K2TaNbS6 (P4/mmm)

K2TaNbS6 was derived from K2TaNbO6 (Pmm2; itself made from KNbO3 by substitution) by replacing O by S, then relaxing it anew from a structure of space group P4/mmm.

Method
VASP relaxed the cell in PBE, with PBE PAW potentials (S, K_sv, Nb_sv, Ta_pv), a 450 eV cutoff, Gaussian smearing of 0.1 eV. A copy was also relaxed with the machine-learned potential SevenNet-0.

Computing times, on virtual CPUs of a shared server
Method | k-points | One run
PBE (VASP) | 6×6×3 | 2.8 min on 1 CPU
revTPSS (VASP) | 6×6×3 | 5.6 min on 2 CPUs
SevenNet-0 | n/a | under 1 s on 1 CPU
One run is the wall time to compute the 10-atom cell from scratch, at fixed geometry with those k-points, plus any analysis of its bands, orbitals and charges, which differs between methods.

A machine-learned potential finds that this structure, once disturbed, distorts and gains at least 63 meV per atom. The density of states is a broadened average over interpolated bands, and can be 20% or more from the value at the Fermi level itself. The formation energy's elemental references include the S8 molecule.

Properties
Property | PBE | SevenNet-0
Formation energy (eV/atom) | −0.972 | −0.942
Volume per atom (Å³) | 23.05 | 22.77
Bulk modulus (GPa) | n/a | 67
Density of states at E_F (states/eV per atom) | 0.34 | n/a

It has no band gap in PBE, and the states at the Fermi level are mainly S p.

Stability
At 0 K, SevenNet-0 finds it unstable, with imaginary vibration at the zone centre (down to 177i cm⁻¹). In PBE another structure, of space group Pmm2, lies 18 meV/atom lower.

Structure
The crystal is tetragonal (P4/mmm). Its primitive cell in fractional coordinates:
a, b, c = 4.866, 4.866, 9.735 Å; α, β, γ = 90°, 90°, 90°
S 0 0 0.2492
S 0 0 0.7508
S 0 0.5 0
S 0.5 0 0
S 0 0.5 0.5
S 0.5 0 0.5
K 0.5 0.5 0.2502
K 0.5 0.5 0.7498
Nb 0 0 0.5
Ta 0 0 0